Relaxed structures: W4Se7Te

One point defect at a time was put into W4Se7Te: Se vacancy (site 5 of 7); W vacancy (site 3 of 4); Se interstitial. The perfect cell has 36 atoms. Its lattice was held, and the atoms relaxed.

A neutral Se vacancy (site 5 of 7) in W4Se7Te (P3m1), 36-atom cell, relaxed in PBE+D3(BJ) (GPAW):
{"group": "P31m", "cell": {"a": 5.721, "c": 25.783}, "sites": [["Se", "1a", 0, 0, 0.3087], ["Se", "1a", 0, 0, 0.4387], ["Se", "2b", "1/3", "2/3", 0.3087], ["Se", "2b", "1/3", "2/3", 0.4387], ["Se", "2b", "1/3", "2/3", 0.9454], ["Se", "3c", 0, 0.3326, 0.0615], ["Se", "3c", 0, 0.3332, 0.556], ["Se", "3c", 0, 0.3335, 0.1916], ["Se", "3c", 0, 0.3339, 0.686], ["Te", "1a", 0, 0, 0.804], ["Te", "2b", "1/3", "2/3", 0.8108], ["W", "1a", 0, 0, 0.1267], ["W", "1a", 0, 0, 0.6211], ["W", "2b", "1/3", "2/3", 0.1265], ["W", "2b", "1/3", "2/3", 0.621], ["W", "3c", 0, 0.3104, 0.8821], ["W", "3c", 0, 0.3333, 0.3738]]}

A neutral W vacancy (site 3 of 4) in W4Se7Te (P3m1), 36-atom cell, relaxed in PBE+D3(BJ) (GPAW):
{"group": "P31m", "cell": {"a": 5.721, "c": 25.783}, "sites": [["Se", "1a", 0, 0, 0.0618], ["Se", "1a", 0, 0, 0.1911], ["Se", "1a", 0, 0, 0.5552], ["Se", "1a", 0, 0, 0.6851], ["Se", "2b", "1/3", "2/3", 0.0609], ["Se", "2b", "1/3", "2/3", 0.1913], ["Se", "2b", "1/3", "2/3", 0.555], ["Se", "2b", "1/3", "2/3", 0.6852], ["Se", "3c", 0, 0.6667, 0.3081], ["Se", "3c", 0, 0.6667, 0.4381], ["Se", "3c", 0, 0.6819, 0.9461], ["Te", "3c", 0, 0.678, 0.8104], ["W", "1a", 0, 0, 0.3731], ["W", "2b", "1/3", "2/3", 0.3731], ["W", "2b", "1/3", "2/3", 0.8874], ["W", "3c", 0, 0.6657, 0.1262], ["W", "3c", 0, 0.6661, 0.6201]]}

A neutral Se interstitial in W4Se7Te (P3m1), 36-atom cell, relaxed in PBE+D3(BJ) (GPAW):
37
Lattice="4.9541 2.8603 0 4.9541 -2.8603 0 0 0 -25.7829" pbc="T T T"
Se 1.643 0.938 -23.944
Se 4.957 0.955 -23.946
Se 8.239 0.954 -23.944
W 4.948 -0.956 -22.289
W 3.297 1.903 -22.289
W 6.599 1.903 -22.277
Se 6.6 -1.906 -20.626
Se 4.946 0.949 -20.625
Se 8.255 0.949 -20.626
Se 1.68 -0.937 -17.931
Se 4.983 -0.938 -17.93
Se 3.331 1.923 -17.93
W 3.333 -1.89 -16.271
W 1.681 0.971 -16.271
W 4.983 0.97 -16.273
Se 1.681 -0.937 -14.614
Se 4.985 -0.934 -14.612
Se 3.335 1.924 -14.612
Se 3.36 -1.864 -11.93
Se 1.717 0.981 -11.93
Se 5.021 0.992 -11.899
W 5.022 -0.952 -10.268
W 8.292 -0.895 -10.268
W 1.74 -0.902 -10.243
Se 4.981 0.969 -8.659
Se 3.388 -1.876 -8.571
Se 6.674 -1.848 -8.571
Se 6.209 1.678 -6.324
Te 4.911 -0.972 -4.609
Te 3.265 1.878 -4.609
Te 6.573 1.888 -3.942
W 6.558 -1.619 -2.538
W 4.646 0.775 -2.535
W 8.483 0.768 -2.538
Se 6.567 1.884 -1.077
Se 4.909 -0.981 -0.774
Se 8.211 -0.979 -0.774
